ScLaY2Ru (P4/mmm)

ScLaY2Ru was derived from CaLaY2Ru (P4/mmm) by replacing Ca by Sc.

We optimised the atoms and lattice with plane-wave r2SCAN in our DFT code, keeping the symmetry. For comparison we relaxed it with the hybrid HSE06 (our DFT code).

Computing times, on virtual CPUs of a shared AMD EPYC server
Method | k-points | One run
r2SCAN (our DFT code) | 7×7×7 | 70 s on 1 CPU
r2SCAN (our DFT code, second run) | 7×7×7 | 52 s on 1 CPU
HSE06 (our DFT code) | 6×6×6 | 1.7 min on 6 CPUs
PBEsol+DMFT (w2dynamics) | 6×6×6 | not given
One run is the wall time to compute the 5-atom cell from scratch, at fixed geometry with those k-points, plus any analysis of its bands, orbitals and charges, which differs between methods. DMFT's k-points and times are for primitive cells, which can have fewer atoms, and one run covers its bands and all the iterations of its loop.

r2SCAN tends to overstate a metal's moments. The plasma energy is the unscreened one, from the bands' slopes on the Fermi surface, which was sampled on a fine grid of its own, and not on the k-mesh. It is not the plasmon's energy, which is shifted by transitions between bands. Among metals that have been measured, Drude fits to optical data mostly come within 10% of such values for simple and noble metals. They are up to about 40% lower for transition metals and their compounds, and lower still for strongly correlated ones. The mean over directions is a root mean square, and can be far from the value in any one direction: here the values in the basal plane and along c differ by a factor of up to 1.6. HSE06 tends to make a metal's bands too wide and its moments too large, so a GGA is often nearer to measurement. The spins were started parallel, and another order may lie lower.

The crystal is tetragonal (P4/mmm). Its primitive cell in POSCAR format:
ScLaY2Ru
1.0
5.4178 0 0
0 5.4178 0
0 0 5.3713
Sc Y Ru La
1 2 1 1
Direct
0 0 0
0 0.5 0.5
0.5 0 0.5
0.5 0.5 0.5
0.5 0.5 0

Property | r2SCAN | HSE06
Formation energy (eV/atom) | −0.001 | −0.033
Spin moment per atom (μB) | 0.27 | 0.13
Volume per atom (Å³) | 31.53 | 31.29
Drude plasma energy (mean over directions), in eV | 3.23 | n/a

It has no band gap in r2SCAN, and the states at the Fermi level are mainly Sc d and Y d. It has none in HSE06 either. PBEsol in the program GPAW has no result, as it didn't converge within the allowed steps. OFR2 in the program VASP has no result, as it failed a test of convergence. Dynamical mean-field theory (PBEsol+DMFT in w2dynamics; U = 4.7 eV and J = 0.62 eV on Ru d; no 4f states) describes the paramagnet at 600 K. Such results depend on U and J. The paramagnet is a Fermi liquid. It has a mass enhancement of 1.0 and no large unscreened d moment.

At 0 K, PBEsol in our DFT code finds no imaginary vibration at the zone centre, though the machine-learned potential PET-OMat-S finds it unstable, with imaginary vibration in a supercell of 40 atoms (down to 45i cm⁻¹).